Relaxed structures: TaWS3Se

The amount of Br in a sheet of TaWS3Se was varied, by putting it in place of one Se atom in cells of 36 and 24 atoms. In each cell the atoms and the in-plane lattice relaxed.

A sheet of TaWS3Se, relaxed in PBEsol (GPAW):
6
Lattice="5.6581 0 0 0 3.2624 0 0 0 16.2812" pbc="T T F"
S 1.917 0 6.529
S 4.688 1.631 6.51
Ta 0.945 1.631 8.045
W 3.782 0 8.051
S 4.694 1.631 9.578
Se 1.914 0 9.777

Br substituting for Se in a sheet of TaWS3Se, 16.7% Br, relaxed in PBEsol (GPAW):
36
Lattice="-5.657 9.7794 0 -5.657 -9.7794 0 0 0 16.2812" pbc="T T F"
S -6.634 -4.87 6.506
S -3.738 -3.263 6.533
S -9.411 -3.248 6.515
S -6.624 -1.618 6.508
S -0.963 -1.636 6.502
S -3.722 0 6.514
S -6.624 1.618 6.508
S -0.963 1.636 6.502
S -9.411 3.248 6.515
S -3.738 3.263 6.533
S -6.634 4.87 6.506
S -9.404 0 6.587
Ta -4.739 -8.12 8.047
W -7.52 -6.508 8.048
Ta -4.719 -4.903 8.039
W -7.549 -3.238 8.045
Ta -4.7 -1.614 8.04
W -1.861 0 8.047
Ta -4.7 1.614 8.04
W -7.549 3.238 8.045
Ta -4.719 4.903 8.039
W -7.52 6.508 8.048
Ta -4.739 8.12 8.047
W -7.502 0 8.056
S -6.625 -4.87 9.572
S -6.603 -1.635 9.579
S -0.973 -1.635 9.585
S -6.603 1.635 9.579
S -0.973 1.635 9.585
S -6.625 4.87 9.572
Se -9.408 -3.266 9.784
Se -3.741 -3.263 9.762
Br -9.404 0 9.839
Se -3.726 0 9.779
Se -9.408 3.266 9.784
Se -3.741 3.263 9.762

Br substituting for Se in a sheet of TaWS3Se, 25% Br, relaxed in PBEsol (GPAW):
24
Lattice="-5.6553 6.5152 0 -5.6553 -6.5152 0 0 0 16.2812" pbc="T T F"
S -6.622 -4.871 6.5
S -3.744 -3.262 6.52
S -6.621 -1.611 6.504
S -3.73 0 6.521
S -6.621 1.611 6.504
S -3.744 3.262 6.52
S -6.622 4.871 6.5
S -9.403 0 6.578
Ta -4.737 -4.86 8.041
W -7.532 -3.235 8.046
Ta -4.707 -1.626 8.042
W -1.859 0 8.041
Ta -4.707 1.626 8.042
W -7.532 3.235 8.046
Ta -4.737 4.86 8.041
W -7.509 0 8.054
S -6.629 -4.876 9.576
S -6.604 -1.626 9.581
S -6.604 1.626 9.581
S -6.629 4.876 9.576
Se -3.742 -3.253 9.774
Br -9.409 0 9.837
Se -3.727 0 9.768
Se -3.742 3.253 9.774
